Relaxed structures: La2AsSe

One point defect at a time was put into La2AsSe: As vacancy; La interstitial; O interstitial. The perfect cell has 28 atoms. Its lattice was held, and the atoms relaxed.

La2AsSe (R-3m), relaxed in PBEsol (VASP):
{"group": "R-3m", "cell": {"a": 4.294, "c": 20.998}, "sites": [["As", "3a", 0, 0, 0], ["La", "6c", 0, 0, 0.2523], ["Se", "3b", 0, 0, 0.5]]}

A neutral As vacancy in La2AsSe (R-3m), 28-atom cell, relaxed in r2SCAN (VASP):
{"group": "R-3", "cell": {"a": 11.506, "c": 21.329}, "sites": [["As", "18f", 0.0491, 0.809, 0.6669], ["La", "6c", 0, 0, 0.2535], ["La", "18f", 0.0476, 0.8054, 0.918], ["La", "18f", 0.0483, 0.8097, 0.4136], ["Se", "3b", 0, 0, 0.5], ["Se", "18f", 0.0466, 0.8091, 0.1665]]}

A neutral As vacancy in La2AsSe (R-3m), 28-atom cell, relaxed in PBEsol (VASP):
{"group": "R-3", "cell": {"a": 11.362, "c": 20.998}, "sites": [["As", "18f", 0.0492, 0.2401, 0.667], ["La", "6c", 0, 0, 0.2526], ["La", "18f", 0.0473, 0.2416, 0.9174], ["La", "18f", 0.0484, 0.2385, 0.4144], ["Se", "3b", 0, 0, 0.5], ["Se", "18f", 0.0462, 0.2377, 0.1667]]}

A neutral La interstitial in La2AsSe (R-3m), 28-atom cell, relaxed in r2SCAN (VASP):
{"group": "R3", "cell": {"a": 11.506, "c": 21.329}, "sites": [["As", "3a", 0, 0, 0.2903], ["As", "9b", 0.0572, 0.8201, 0.9533], ["As", "9b", 0.1412, 0.4203, 0.2875], ["La", "3a", 0, 0, 0.037], ["La", "3a", 0, 0, 0.5319], ["La", "3a", 0, 0, 0.6764], ["La", "9b", 0.042, 0.8097, 0.2092], ["La", "9b", 0.0567, 0.6092, 0.3711], ["La", "9b", 0.1406, 0.43, 0.0368], ["La", "9b", 0.1414, 0.4217, 0.5426], ["Se", "3a", 0, 0, 0.8068], ["Se", "9b", 0.0428, 0.8069, 0.4562], ["Se", "9b", 0.1405, 0.4318, 0.7911]]}

A neutral La interstitial in La2AsSe (R-3m), 28-atom cell, relaxed in PBEsol (VASP):
{"group": "R3", "cell": {"a": 11.362, "c": 20.998}, "sites": [["As", "3a", 0, 0, 0.7096], ["As", "9b", 0.0547, 0.249, 0.3792], ["As", "9b", 0.1534, 0.7229, 0.7129], ["La", "3a", 0, 0, 0.3281], ["La", "3a", 0, 0, 0.4692], ["La", "3a", 0, 0, 0.9617], ["La", "9b", 0.0451, 0.2365, 0.6287], ["La", "9b", 0.0532, 0.2444, 0.1249], ["La", "9b", 0.1171, 0.7247, 0.9607], ["La", "9b", 0.142, 0.7076, 0.4579], ["Se", "3a", 0, 0, 0.1964], ["Se", "9b", 0.0408, 0.2345, 0.8751], ["Se", "9b", 0.1401, 0.7101, 0.2104]]}

A neutral O interstitial in La2AsSe (R-3m), 28-atom cell, relaxed in r2SCAN (VASP):
{"group": "R3", "cell": {"a": 11.506, "c": 21.329}, "sites": [["As", "3a", 0, 0, 0.8446], ["As", "9b", 0.0484, 0.8088, 0.5268], ["As", "9b", 0.1456, 0.4266, 0.8554], ["La", "3a", 0, 0, 0.0963], ["La", "3a", 0, 0, 0.6061], ["La", "9b", 0.0444, 0.8068, 0.7759], ["La", "9b", 0.0531, 0.8176, 0.269], ["La", "9b", 0.1409, 0.4304, 0.1128], ["La", "9b", 0.1623, 0.4526, 0.6087], ["O", "3a", 0, 0, 0.9833], ["Se", "3a", 0, 0, 0.3589], ["Se", "9b", 0.0565, 0.7898, 0.0267], ["Se", "9b", 0.1352, 0.4264, 0.3558]]}

A neutral O interstitial in La2AsSe (R-3m), 28-atom cell, relaxed in PBEsol (VASP):
{"group": "R3", "cell": {"a": 11.362, "c": 20.998}, "sites": [["As", "3a", 0, 0, 0.1552], ["As", "9b", 0.0525, 0.2404, 0.8111], ["As", "9b", 0.1421, 0.7152, 0.1399], ["La", "3a", 0, 0, 0.3932], ["La", "3a", 0, 0, 0.9028], ["La", "9b", 0.0432, 0.2157, 0.0578], ["La", "9b", 0.0442, 0.2361, 0.5545], ["La", "9b", 0.1401, 0.7107, 0.8916], ["La", "9b", 0.1509, 0.7198, 0.3969], ["O", "3a", 0, 0, 0.0171], ["Se", "3a", 0, 0, 0.641], ["Se", "9b", 0.0422, 0.2404, 0.3108], ["Se", "9b", 0.1243, 0.7228, 0.6401]]}
